Relaxed structures: Y2Pd3RhGe4

In Y2Pd3RhGe4, one Pd atom in 9 (4-fold site) was replaced by Cu, Pt or Au. All runs used one cell of 30 atoms, in which the atoms and the lattice relaxed.

Y2Pd3RhGe4 (C222), relaxed in r2SCAN:
{"group": "C222", "cell": {"a": 5.781, "b": 5.782, "c": 10.775}, "sites": [["Ge", "2c", 0, 0.5, 0.5], ["Ge", "2d", 0, 0, 0.5], ["Ge", "4k", 0.25, 0.25, 0.8673], ["Pd", "2b", 0, 0.5, 0], ["Pd", "4k", 0.25, 0.25, 0.6418], ["Rh", "2a", 0, 0, 0], ["Y", "4k", 0.25, 0.25, 0.2456]]}

Y2Pd3RhGe4 (started in C222), relaxed in PBEsol (doubtful: it relaxed to a cell whose proportions differ from the given one's by over 8%):
{"group": "P-4m2", "cell": {"a": 4.047, "c": 10.769}, "sites": [["Ge", "1c", 0.5, 0.5, 0.5], ["Ge", "1d", 0, 0, 0.5], ["Ge", "2g", 0, 0.5, 0.1334], ["Pd", "1b", 0.5, 0.5, 0], ["Pd", "2g", 0, 0.5, 0.3576], ["Rh", "1a", 0, 0, 0], ["Y", "2g", 0, 0.5, 0.7559]]}

Y2Pd3RhGe4 (C222), relaxed in HSE06:
{"group": "C222", "cell": {"a": 5.732, "b": 5.735, "c": 10.882}, "sites": [["Ge", "2c", 0, 0.5, 0.5], ["Ge", "2d", 0, 0, 0.5], ["Ge", "4k", 0.25, 0.25, 0.1322], ["Pd", "2b", 0, 0.5, 0], ["Pd", "4k", 0.25, 0.25, 0.3561], ["Rh", "2a", 0, 0, 0], ["Y", "4k", 0.25, 0.25, 0.7552]]}

Cu substituting for Pd (4-fold site) in Y2Pd3RhGe4 (C222), 1 in 9, relaxed in r2SCAN:
{"group": "C222", "cell": {"a": 5.849, "b": 17.735, "c": 10.405}, "sites": [["Cu", "2b", 0, 0.5, 0], ["Ge", "2c", 0, 0.5, 0.5], ["Ge", "2d", 0, 0, 0.5], ["Ge", "4h", 0, 0.1659, 0.5], ["Ge", "4h", 0, 0.3343, 0.5], ["Ge", "4k", 0.25, 0.25, 0.1316], ["Ge", "8l", 0.2396, 0.4185, 0.8723], ["Pd", "4g", 0, 0.1642, 0], ["Pd", "4k", 0.25, 0.25, 0.3645], ["Pd", "8l", 0.2495, 0.0832, 0.6384], ["Rh", "2a", 0, 0, 0], ["Rh", "4g", 0, 0.3301, 0], ["Y", "4k", 0.25, 0.25, 0.7516], ["Y", "8l", 0.2485, 0.0824, 0.2442]]}

Cu substituting for Pd (4-fold site) in Y2Pd3RhGe4 (C222), 1 in 9, relaxed in PBEsol (doubtful: it relaxed to a cell whose proportions differ from the given one's by over 8%):
{"group": "C222", "cell": {"a": 5.741, "b": 17.261, "c": 10.646}, "sites": [["Cu", "2b", 0, 0.5, 0], ["Ge", "2c", 0, 0.5, 0.5], ["Ge", "2d", 0, 0, 0.5], ["Ge", "4h", 0, 0.1667, 0.5], ["Ge", "4h", 0, 0.3335, 0.5], ["Ge", "4k", 0.25, 0.25, 0.132], ["Ge", "8l", 0.2427, 0.419, 0.8687], ["Pd", "4g", 0, 0.1648, 0], ["Pd", "4k", 0.25, 0.25, 0.3586], ["Pd", "8l", 0.2499, 0.0835, 0.6416], ["Rh", "2a", 0, 0, 0], ["Rh", "4g", 0, 0.333, 0], ["Y", "4k", 0.25, 0.25, 0.7567], ["Y", "8l", 0.248, 0.0829, 0.2428]]}

Cu substituting for Pd (4-fold site) in Y2Pd3RhGe4 (C222), 1 in 9, relaxed in HSE06:
{"group": "C222", "cell": {"a": 5.829, "b": 17.684, "c": 10.426}, "sites": [["Cu", "2b", 0, 0.5, 0], ["Ge", "2c", 0, 0.5, 0.5], ["Ge", "2d", 0, 0, 0.5], ["Ge", "4h", 0, 0.1656, 0.5], ["Ge", "4h", 0, 0.3346, 0.5], ["Ge", "4k", 0.25, 0.25, 0.1317], ["Ge", "8l", 0.2397, 0.4179, 0.8731], ["Pd", "4g", 0, 0.164, 0], ["Pd", "4k", 0.25, 0.25, 0.3644], ["Pd", "8l", 0.2494, 0.0831, 0.6395], ["Rh", "2a", 0, 0, 0], ["Rh", "4g", 0, 0.329, 0], ["Y", "4k", 0.25, 0.25, 0.7506], ["Y", "8l", 0.2486, 0.0822, 0.2437]]}

Pt substituting for Pd (4-fold site) in Y2Pd3RhGe4 (C222), 1 in 9, relaxed in r2SCAN:
{"group": "C222", "cell": {"a": 5.778, "b": 17.333, "c": 10.788}, "sites": [["Ge", "2c", 0, 0.5, 0.5], ["Ge", "2d", 0, 0, 0.5], ["Ge", "4h", 0, 0.1665, 0.5], ["Ge", "4h", 0, 0.3335, 0.5], ["Ge", "4k", 0.25, 0.25, 0.1332], ["Ge", "8l", 0.25, 0.0836, 0.8672], ["Pd", "4g", 0, 0.1672, 0], ["Pd", "4k", 0.25, 0.25, 0.3582], ["Pd", "8l", 0.2499, 0.0833, 0.6421], ["Pt", "2b", 0, 0.5, 0], ["Rh", "2a", 0, 0, 0], ["Rh", "4g", 0, 0.3331, 0], ["Y", "4k", 0.25, 0.25, 0.7538], ["Y", "8l", 0.2488, 0.4171, 0.2442]]}

Pt substituting for Pd (4-fold site) in Y2Pd3RhGe4 (C222), 1 in 9, relaxed in PBEsol (doubtful: it relaxed to a cell whose proportions differ from the given one's by over 8%):
{"group": "C222", "cell": {"a": 5.724, "b": 17.17, "c": 10.774}, "sites": [["Ge", "2c", 0, 0.5, 0.5], ["Ge", "2d", 0, 0, 0.5], ["Ge", "4h", 0, 0.1666, 0.5], ["Ge", "4h", 0, 0.3334, 0.5], ["Ge", "4k", 0.25, 0.25, 0.1339], ["Ge", "8l", 0.2494, 0.0836, 0.8663], ["Pd", "4g", 0, 0.1671, 0], ["Pd", "4k", 0.25, 0.25, 0.3577], ["Pd", "8l", 0.2499, 0.0833, 0.6424], ["Pt", "2b", 0, 0.5, 0], ["Rh", "2a", 0, 0, 0], ["Rh", "4g", 0, 0.3331, 0], ["Y", "4k", 0.25, 0.25, 0.7555], ["Y", "8l", 0.2487, 0.4171, 0.2427]]}

Pt substituting for Pd (4-fold site) in Y2Pd3RhGe4 (C222), 1 in 9, relaxed in HSE06:
{"group": "C222", "cell": {"a": 5.738, "b": 17.201, "c": 10.878}, "sites": [["Ge", "2c", 0, 0.5, 0.5], ["Ge", "2d", 0, 0, 0.5], ["Ge", "4h", 0, 0.1667, 0.5], ["Ge", "4h", 0, 0.3334, 0.5], ["Ge", "4k", 0.25, 0.25, 0.1327], ["Ge", "8l", 0.2496, 0.4166, 0.8676], ["Pd", "4g", 0, 0.167, 0], ["Pd", "4k", 0.25, 0.25, 0.3562], ["Pd", "8l", 0.2495, 0.0834, 0.6438], ["Pt", "2b", 0, 0.5, 0], ["Rh", "2a", 0, 0, 0], ["Rh", "4g", 0, 0.333, 0], ["Y", "4k", 0.25, 0.25, 0.7545], ["Y", "8l", 0.2485, 0.4171, 0.2435]]}

Au substituting for Pd (4-fold site) in Y2Pd3RhGe4 (C222), 1 in 9, relaxed in r2SCAN:
{"group": "C222", "cell": {"a": 5.788, "b": 17.332, "c": 10.833}, "sites": [["Au", "2b", 0, 0.5, 0], ["Ge", "2c", 0, 0.5, 0.5], ["Ge", "2d", 0, 0, 0.5], ["Ge", "4h", 0, 0.1671, 0.5], ["Ge", "4h", 0, 0.3328, 0.5], ["Ge", "4k", 0.25, 0.25, 0.1327], ["Ge", "8l", 0.2423, 0.0854, 0.8638], ["Pd", "4g", 0, 0.1673, 0], ["Pd", "4k", 0.25, 0.25, 0.3574], ["Pd", "8l", 0.2497, 0.4166, 0.6402], ["Rh", "2a", 0, 0, 0], ["Rh", "4g", 0, 0.3339, 0], ["Y", "4k", 0.25, 0.25, 0.7551], ["Y", "8l", 0.2482, 0.4167, 0.2458]]}

Au substituting for Pd (4-fold site) in Y2Pd3RhGe4 (C222), 1 in 9, relaxed in PBEsol (doubtful: it relaxed to a cell whose proportions differ from the given one's by over 8%):
{"group": "C222", "cell": {"a": 5.722, "b": 17.152, "c": 10.843}, "sites": [["Au", "2b", 0, 0.5, 0], ["Ge", "2c", 0, 0.5, 0.5], ["Ge", "2d", 0, 0, 0.5], ["Ge", "4h", 0, 0.1671, 0.5], ["Ge", "4h", 0, 0.3329, 0.5], ["Ge", "4k", 0.25, 0.25, 0.1338], ["Ge", "8l", 0.242, 0.0855, 0.8629], ["Pd", "4g", 0, 0.1674, 0], ["Pd", "4k", 0.25, 0.25, 0.3568], ["Pd", "8l", 0.2498, "5/12", 0.641], ["Rh", "2a", 0, 0, 0], ["Rh", "4g", 0, 0.334, 0], ["Y", "4k", 0.25, 0.25, 0.7565], ["Y", "8l", 0.2479, 0.4166, 0.2441]]}

Au substituting for Pd (4-fold site) in Y2Pd3RhGe4 (C222), 1 in 9, relaxed in HSE06:
{"group": "C222", "cell": {"a": 5.742, "b": 17.193, "c": 10.934}, "sites": [["Au", "2b", 0, 0.5, 0], ["Ge", "2c", 0, 0.5, 0.5], ["Ge", "2d", 0, 0, 0.5], ["Ge", "4h", 0, 0.1672, 0.5], ["Ge", "4h", 0, 0.3328, 0.5], ["Ge", "4k", 0.25, 0.25, 0.1325], ["Ge", "8l", 0.2422, 0.0854, 0.8636], ["Pd", "4g", 0, 0.1672, 0], ["Pd", "4k", 0.25, 0.25, 0.3555], ["Pd", "8l", 0.2499, 0.4166, 0.6419], ["Rh", "2a", 0, 0, 0], ["Rh", "4g", 0, 0.3341, 0], ["Y", "4k", 0.25, 0.25, 0.7558], ["Y", "8l", 0.248, 0.4167, 0.2453]]}
